Fe5Sn (C2/m)

The starting structure is a calculated one from the Alexandria database (agm002212755).

How was it computed?
The geometry is from r2SCAN (VASP, 450 eV cutoff) under symmetry constraints. Single-point runs followed with the hybrid HSE06 (VASP) and vdW-DF2 (VASP). Values from PBEsol (VASP) follow a separate relaxation.

Computing times, on virtual CPUs of a shared Intel Xeon server
Method | k-points | One run
r2SCAN (VASP) | 11×11×10 | not given
r2SCAN (GPAW) | 11×11×10 | 18 min on 8 CPUs
PBEsol (VASP) | 11×11×10 | not given
vdW-DF2 (VASP) | 11×11×10 | not given
HSE06 (VASP) | 10×10×8 | not given
One run is the wall time to compute the 6-atom cell from scratch, at fixed geometry with those k-points, plus any analysis of its bands, orbitals and charges, which differs between methods. HSE06 (VASP) takes its exact exchange from every second k-point along each axis.

r2SCAN tends to overstate a metal's moments. HSE06 tends to make a metal's bands too wide and its moments too large, so a GGA is often nearer to measurement. vdW-DF2 is the second nonlocal van der Waals functional, made for molecules. The density of states is a broadened average over interpolated bands, and can be 20% or more from the value at the Fermi level itself. The spins were started parallel.

What does the calculation predict?
Formation energy (eV/atom): r2SCAN gives 0.027, PBEsol gives 0.034
Spin moment per atom (μB): r2SCAN gives 2.16, HSE06 gives 2.30, PBEsol gives 1.91, vdW-DF2 gives 1.89
Volume per atom (Å³): r2SCAN gives 13.10, PBEsol gives 12.43
Density of states at E_F (states/eV per atom): r2SCAN gives 0.45, HSE06 gives 0.33, PBEsol gives 0.70, vdW-DF2 gives 0.75

It has no band gap in r2SCAN, and the states at the Fermi level are mainly Fe d. It has none in HSE06 either.

What is known of its stability?
In r2SCAN it is unstable against its elements.

Where are the atoms?
The crystal is monoclinic (C2/m). Its primitive cell in POSCAR format:
Fe5Sn
1.0
4.4527 -2.0871 -0.0169
4.4527 2.0871 -0.0169
-3.0134 0 4.2411
Fe Sn
5 1
Direct
0 0 0
0.3224 0.3224 0.1394
0.6776 0.6776 0.8606
0.345 0.345 0.6677
0.655 0.655 0.3323
0 0 0.5